PbCd2HgSe4 (Aem2)

This crystal was modelled from PbCd3Se4 (I-42m; itself made from CdSe by substitution) by replacing 33.3% of the Cd by Hg in an ordered pattern, then rearranging the Hg and Cd atoms into a pattern of space group Aem2.

Structure relaxed by HSE06 in the program VASP. Relaxed separately: r2SCAN (VASP) and the machine-learned potential PET-OMat-S.

Computing times, on virtual CPUs of a shared Intel Xeon server
Method | k-points | One run
HSE06 (VASP) | 2×2×2 | 5.3 min on 16 CPUs
r2SCAN (VASP) | 3×3×3 | 5.8 min on 2 CPUs
G0W0@PBEsol (VASP) | 2×2×2 | 40 min on 16 CPUs
PET-OMat-S | n/a | under 1 s on 1 CPU
One run is the wall time to compute the 16-atom cell from scratch, at fixed geometry with those k-points, plus any analysis of its bands, orbitals and charges, which differs between methods. Semilocal runs correct the energies, forces and stresses of HSE06 (VASP) for a coarse k-mesh, and a single run's time leaves them out.

Spin-orbit coupling is left out of the properties listed below, though the crystal holds Hg and Pb. The HSE06 k-mesh is coarse, which can put its gap about 0.05 eV off.

The crystal is orthorhombic (Aem2). Its primitive cell in POSCAR format:
PbCd2HgSe4
1.0
-3.178 -3.178 -6.2839
-3.178 -3.178 6.2839
-6.348 6.348 0
Se Cd Hg Pb
8 4 2 2
Direct
0.3669 0.6331 0.7327
0.8668 0.1332 0.2298
0.3668 0.6332 0.2702
0.8669 0.1331 0.7673
0.9017 0.6357 0.9983
0.4017 0.1357 0.5017
0.3643 0.0983 0.9983
0.8643 0.5983 0.5017
0.0001 0.9999 0.9984
0.5001 0.4999 0.5016
0.001 0.499 0.75
0.501 0.999 0.75
0.4992 0.0008 0.25
0.9992 0.5008 0.25
0.5 0.5 0.0015
0 0 0.4985

Property | Method and value
Band gap (eV) | HSE06 gives 1.47, r2SCAN gives 1.05
Formation energy (eV/atom) | HSE06 gives −0.529, r2SCAN gives −0.522, PET-OMat-S gives −0.439
Volume per atom (Å³) | HSE06 gives 31.69, r2SCAN gives 31.63, PET-OMat-S gives 32.66
Bulk modulus (GPa) | PET-OMat-S gives 39

In HSE06 the gap is indirect; the valence edge is mainly Se p.

At 0 K, PET-OMat-S finds no imaginary vibration in a supercell of 64 atoms.